Crystal record: Ca3Hg2As4 (C2/m)

Ca3Hg2As4 was derived from Ca3Zn2As4 (C2/m) by replacing Zn by Hg.

r2SCAN: meta-GGA DFT (our DFT code), gave the structure
PBEsol: plane-wave DFT (our DFT code), relaxed for itself
PET-OMat-S: machine-learned potential, relaxed for itself
SOGGA: plane-wave DFT (VASP), relaxed for itself

Computing times, on virtual CPUs of a shared AMD EPYC server
Method | k-points | One run
r2SCAN (our DFT code) | 8×6×8 | 1.9 min on 2 CPUs
PBEsol (our DFT code) | 8×6×8 | 1.7 min on 1 CPU
SOGGA (VASP) | 8×6×8 | not given
r2SCAN+SOC (our DFT code) | 8×6×8 | 3.2 min on 6 CPUs
HSE06 (our DFT code) | 8×6×8 | 67 s on 16 CPUs
PET-OMat-S | n/a | under 1 s on 1 CPU
One run is the wall time to compute the 9-atom cell from scratch, at fixed geometry with those k-points, plus any analysis of its bands, orbitals and charges, which differs between methods.

SOGGA is a GGA for solids, which keeps the gradient expansion to second order. The density of states is a broadened average over interpolated bands, and can be 20% or more from the value at the Fermi level itself.

data_Ca3Hg2As4
_symmetry_space_group_name_H-M 'C2/m'
_symmetry_Int_Tables_number 12
_cell_length_a 15.771
_cell_length_b 4.392
_cell_length_c 6.786
_cell_angle_alpha 90
_cell_angle_beta 112.92
_cell_angle_gamma 90
loop_
_atom_site_label
_atom_site_fract_x
_atom_site_fract_y
_atom_site_fract_z
Ca1 0 0 0
Ca2 0.1426 0 0.5891
Hg1 0.3414 0 0.0189
As1 0.2106 0 0.2302
As2 0.5129 0 0.3311

Property | Method and value
Formation energy (eV/atom) | r2SCAN gives −0.843, PBEsol gives −0.744, PET-OMat-S gives −0.681, SOGGA gives −0.718
Volume per atom (Å³) | r2SCAN gives 24.05, PBEsol gives 23.10, PET-OMat-S gives 24.58, SOGGA gives 22.84
Bulk modulus (GPa) | r2SCAN gives 51, PBEsol gives 50, PET-OMat-S gives 44
Density of states at E_F (states/eV per atom) | r2SCAN gives 0.07, PBEsol gives 0.13, SOGGA gives 0.14
Shear modulus (GPa) | r2SCAN gives 26, PBEsol gives 27, PET-OMat-S gives 20
Debye temperature from elasticity (K) | r2SCAN gives 233, PBEsol gives 238, PET-OMat-S gives 208
Highest phonon at Γ (cm⁻¹) | PBEsol gives 221, PET-OMat-S gives 216

It has no band gap in r2SCAN, and the states at the Fermi level are mainly As p.

At 0 K, PBEsol finds no imaginary vibration at the zone centre.